Relaxed structures: SnGeSTe

In SnGeSTe, every Sn atom was replaced by Ni, Cu or Pb. Each began in the structure of SnGeSTe, and the atoms and the lattice relaxed within its symmetry.

NiGeSTe (R3m), held on the lattice of SnGeSTe, relaxed in PBEsol (VASP):
{"group": "R3m", "cell": {"a": 4.112, "c": 20.525}, "sites": [["Ge", "3a", 0, 0, 0.5352], ["Ni", "3a", 0, 0, 0.9138], ["S", "3a", 0, 0, 0.2828], ["Te", "3a", 0, 0, 0.7893]]}
